Relaxed structures: ZrTi2Te6

In ZrTi2Te6, a fraction x of the Ti atoms was replaced by W. Every composition used one cell of 9 atoms with 2 of these sites, and the atoms and the lattice relaxed.

ZrTi2Te6 (P-31m), relaxed in rev-vdW-DF2 (VASP):
{"group": "P-31m", "cell": {"a": 6.627, "c": 6.543}, "sites": [["Te", "6k", 0, 0.344, 0.2665], ["Ti", "2c", "1/3", "2/3", 0], ["Zr", "1a", 0, 0, 0]]}

ZrTi2Te6 (P-31m), relaxed in LDA (GPAW):
{"group": "P-31m", "cell": {"a": 6.452, "c": 6.35}, "sites": [["Te", "6k", 0, 0.3441, 0.2731], ["Ti", "2c", "1/3", "2/3", 0], ["Zr", "1a", 0, 0, 0]]}

ZrTi2Te6 (P-31m), relaxed in vdW-DF3-opt2 (Quantum ESPRESSO):
{"group": "P-31m", "cell": {"a": 6.629, "c": 6.533}, "sites": [["Te", "6k", 0, 0.3441, 0.2663], ["Ti", "2c", "1/3", "2/3", 0], ["Zr", "1a", 0, 0, 0]]}

ZrTiWTe6 (P312), relaxed in LDA (GPAW):
{"group": "P312", "cell": {"a": 6.329, "c": 6.457}, "sites": [["Te", "6l", 0.0002, 0.3442, 0.2741], ["Ti", "1e", "2/3", "1/3", 0], ["W", "1c", "1/3", "2/3", 0], ["Zr", "1a", 0, 0, 0]]}

ZrTiWTe6 (P312), relaxed in vdW-DF3-opt2 (Quantum ESPRESSO):
{"group": "P312", "cell": {"a": 6.476, "c": 6.662}, "sites": [["Te", "6l", 0.0001, 0.3441, 0.2682], ["Ti", "1e", "2/3", "1/3", 0], ["W", "1c", "1/3", "2/3", 0], ["Zr", "1a", 0, 0, 0]]}

ZrW2Te6 (P-31m), unstable to distortion according to a learned potential, relaxed in rev-vdW-DF2 (VASP):
{"group": "P-31m", "cell": {"a": 6.329, "c": 6.957}, "sites": [["Te", "6k", 0, 0.3429, 0.2633], ["W", "2c", "1/3", "2/3", 0], ["Zr", "1a", 0, 0, 0]]}

ZrW2Te6 (P-31m), unstable to distortion according to a learned potential, relaxed in LDA (GPAW):
{"group": "P-31m", "cell": {"a": 6.204, "c": 6.736}, "sites": [["Te", "6k", 0, 0.3427, 0.2685], ["W", "2c", "1/3", "2/3", 0], ["Zr", "1a", 0, 0, 0]]}

ZrW2Te6 (P-31m), unstable to distortion according to a learned potential, relaxed in vdW-DF3-opt2 (Quantum ESPRESSO):
{"group": "P-31m", "cell": {"a": 6.356, "c": 6.891}, "sites": [["Te", "6k", 0, 0.3425, 0.2647], ["W", "2c", "1/3", "2/3", 0], ["Zr", "1a", 0, 0, 0]]}
